Relaxed structures: Zr3Ti3C2N4

The amount of Hf in Zr3Ti3C2N4 was varied, by putting it in place of one Zr atom (next to 6 N) in cells of 48 and 24 atoms. In each cell the atoms and the lattice relaxed.

Hf substituting for Zr (next to 6 N) in Zr3Ti3C2N4 (Pmm2), 8.33% Hf, relaxed in r2SCAN (VASP):
{"group": "Fmm2", "cell": {"a": 8.943, "b": 12.604, "c": 18.942}, "sites": [["C", "8b", 0.25, 0.25, 0.1734], ["C", "8b", 0.25, 0.25, 0.4944], ["C", "8d", 0.25, 0, 0.6733], ["C", "8d", 0.25, 0, 0.9945], ["Hf", "4a", 0, 0, 0.3309], ["N", "8b", 0.25, 0.25, 0.3324], ["N", "8c", 0, 0.1231, 0.248], ["N", "8c", 0, 0.1234, 0.4136], ["N", "8c", 0, 0.125, 0.7468], ["N", "8c", 0, 0.125, 0.9146], ["N", "8c", 0, 0.125, 0.5875], ["N", "8c", 0, 0.1251, 0.0876], ["N", "8d", 0.2472, 0, 0.3324], ["Ti", "4a", 0, 0, 0.1699], ["Ti", "4a", 0, 0, 0.67], ["Ti", "8c", 0, 0.2499, 0.6699], ["Ti", "16e", 0.2494, 0.125, 0.9172], ["Ti", "16e", 0.2496, 0.125, 0.7481], ["Zr", "4a", 0, 0, 0.4992], ["Zr", "4a", 0, 0, 0.8307], ["Zr", "4a", 0, 0, 0.999], ["Zr", "8c", 0, 0.2498, 0.4989], ["Zr", "8c", 0, 0.2498, 0.8306], ["Zr", "16e", 0.2499, 0.1251, 0.0859]]}

Hf substituting for Zr (next to 6 N) in Zr3Ti3C2N4 (Pmm2), 8.33% Hf, relaxed in PBEsol (VASP):
{"group": "Fmm2", "cell": {"a": 8.875, "b": 12.505, "c": 18.792}, "sites": [["C", "8b", 0.25, 0.25, 0.1735], ["C", "8b", 0.25, 0.25, 0.4943], ["C", "8d", 0.25, 0, 0.6734], ["C", "8d", 0.25, 0, 0.9944], ["Hf", "4a", 0, 0, 0.3308], ["N", "8b", 0.25, 0.25, 0.3323], ["N", "8c", 0, 0.1234, 0.2474], ["N", "8c", 0, 0.1236, 0.4138], ["N", "8c", 0, 0.125, 0.7464], ["N", "8c", 0, 0.125, 0.9148], ["N", "8c", 0, 0.1251, 0.5879], ["N", "8c", 0, 0.1251, 0.0879], ["N", "8d", 0.2477, 0, 0.3323], ["Ti", "4a", 0, 0, 0.1696], ["Ti", "4a", 0, 0, 0.6697], ["Ti", "8c", 0, 0.25, 0.1696], ["Ti", "16e", 0.2494, 0.125, 0.9165], ["Ti", "16e", 0.2495, 0.125, 0.7488], ["Zr", "4a", 0, 0, 0.4994], ["Zr", "4a", 0, 0, 0.8307], ["Zr", "4a", 0, 0, 0.9993], ["Zr", "8c", 0, 0.2498, 0.4991], ["Zr", "8c", 0, 0.2499, 0.8306], ["Zr", "16e", 0.25, 0.125, 0.0859]]}

Hf substituting for Zr (next to 6 N) in Zr3Ti3C2N4 (Pmm2), 16.7% Hf, relaxed in r2SCAN (VASP):
24
Lattice="4.4665 -3.1512 0 -4.4665 -3.1512 0 0 3.1512 -9.4605" pbc="T T T"
Zr 0 -3.151 -9.439
C -2.236 0 -9.351
Zr 0 0 -9.446
C 2.236 0 -9.351
Ti -2.233 -1.576 -7.893
Ti 2.233 -1.576 -7.893
N 0 -1.559 -7.825
N 0 1.559 -7.825
Zr 0 -3.151 -6.256
N -2.207 0 -6.291
Hf 0 0 -6.261
N 2.207 0 -6.291
Ti -2.233 -1.576 -4.694
N 0 -1.554 -4.693
Ti 2.233 -1.576 -4.694
N 0 1.554 -4.693
C -2.227 -3.151 -3.281
C 2.227 -3.151 -3.281
Ti 0 -3.151 -3.212
Ti 0 0 -3.212
N 0 -4.728 -1.658
N 0 -1.574 -1.658
Zr -2.233 -1.576 -1.626
Zr 2.233 -1.576 -1.626

Hf substituting for Zr (next to 6 N) in Zr3Ti3C2N4 (Pmm2), 16.7% Hf, relaxed in PBEsol (VASP):
24
Lattice="4.4336 -3.127 0 -4.4336 -3.127 0 0 3.127 -9.3855" pbc="T T T"
Zr 0 -3.127 -9.367
Zr 0 0 -9.373
C -2.219 0 -9.276
C 2.219 0 -9.276
Ti -2.217 -1.563 -7.817
Ti 2.217 -1.563 -7.817
N 0 -1.549 -7.768
N 0 1.549 -7.768
Zr 0 -3.127 -6.207
N -2.195 0 -6.24
Hf 0 0 -6.211
N 2.195 0 -6.24
Ti -2.217 -1.563 -4.67
Ti 2.217 -1.563 -4.67
N 0 -1.545 -4.644
N 0 1.545 -4.644
C -2.212 -3.127 -3.256
C 2.212 -3.127 -3.256
Ti 0 -3.127 -3.184
Ti 0 0 -3.182
N 0 -4.692 -1.651
N 0 -1.562 -1.651
Zr -2.217 -1.563 -1.613
Zr 2.217 -1.563 -1.613
